Relaxed structures: CuZn

In CuZn, one Zn atom in 16 was replaced by Ga or In. All runs used one cell of 32 atoms, in which the atoms and the lattice relaxed.

Ga substituting for Zn in CuZn (R-3m), 1 in 16, relaxed in PBEsol:
{"group": "R-3m", "cell": {"a": 10.485, "c": 12.506}, "sites": [["Cu", "3b", 0, 0, 0.5], ["Cu", "9d", 0, 0.5, 0.5], ["Cu", "18g", 0, 0.2498, 0.5], ["Cu", "18h", 0.0834, 0.1669, 0.1661], ["Ga", "3a", 0, 0, 0], ["Zn", "9e", 0, 0.5, 0], ["Zn", "18f", 0, 0.2523, 0], ["Zn", "18h", 0.083, 0.166, 0.667]]}

In substituting for Zn in CuZn (R-3m), 1 in 16, relaxed in PBEsol:
{"group": "R-3m", "cell": {"a": 10.549, "c": 12.574}, "sites": [["Cu", "3b", 0, 0, 0.5], ["Cu", "9d", 0, 0.5, 0.5], ["Cu", "18g", 0, 0.2484, 0.5], ["Cu", "18h", 0.086, 0.1721, 0.1698], ["In", "3a", 0, 0, 0], ["Zn", "9e", 0, 0.5, 0], ["Zn", "18f", 0, 0.2575, 0], ["Zn", "18h", 0.0827, 0.1653, 0.6663]]}
